Relaxed structures: S

In pure S, one S atom in 27 was replaced by Br, Sb or Bi. All runs used one cell of 27 atoms, in which the atoms and the lattice relaxed.

S (P3121), relaxed in PBE (GPAW):
{"group": "P3_121", "cell": {"a": 5.091, "c": 4.423}, "sites": [["S", "3a", 0, 0.8335, "2/3"]]}

Sb substituting for S in S (P3121), 1 in 27, spin-polarized, relaxed in PBE (GPAW):
27
Lattice="0 8.9271 4.4731 -7.8294 -4.4363 4.4148 7.8294 -4.4363 4.4148" pbc="T T T"
Sb 0.914 0.006 1.478
S -0.832 0.027 3.212
S -5.661 -0.724 4.449
S 4.77 -0.708 4.445
S -3.014 3.731 4.449
S 2.123 3.735 4.451
S 0.116 -1.087 4.69
S -1.814 -4.43 5.893
S 3.411 -4.43 5.893
S 6.058 0.031 5.904
S -4.417 0.051 5.925
S -1.771 4.472 5.94
S 3.412 4.452 5.919
S 0.994 0.229 6.012
S -3.074 -3.686 7.372
S 2.143 -3.701 7.371
S -5.706 0.768 7.393
S -0.462 0.766 7.399
S 4.815 0.772 7.395
S -3.059 5.211 7.399
S 2.169 5.226 7.395
S 6.997 4.475 8.632
S -0.462 -0.699 8.86
S -3.074 3.753 8.887
S 2.143 3.767 8.888
S 0.994 -0.163 10.247
S 0.116 1.154 11.569

Bi substituting for S in S (P3121), 1 in 27, spin-polarized, relaxed in PBE (GPAW):
27
Lattice="0 8.8564 4.4872 -7.7791 -4.397 4.422 7.7791 -4.397 4.422" pbc="T T T"
Bi 1.102 0.007 1.481
S -0.753 -0.022 3.252
S -5.631 -0.729 4.457
S 4.702 -0.726 4.465
S -3.001 3.698 4.463
S 2.062 3.706 4.466
S 0.198 -1.091 4.75
S -1.864 -4.39 5.903
S 3.398 -4.39 5.903
S -4.411 0.05 5.948
S 6.002 0.022 5.908
S 3.368 4.424 5.923
S -1.778 4.451 5.963
S 1.005 0.267 6.077
S -3.121 -3.662 7.397
S 2.131 -3.661 7.381
S -5.717 0.767 7.406
S -0.499 0.775 7.42
S 4.778 0.775 7.409
S -3.078 5.199 7.407
S 2.148 5.202 7.414
S 7.026 4.495 8.62
S -0.499 -0.699 8.873
S -3.121 3.738 8.897
S 2.131 3.737 8.912
S 1.005 -0.19 10.216
S 0.198 1.167 11.544
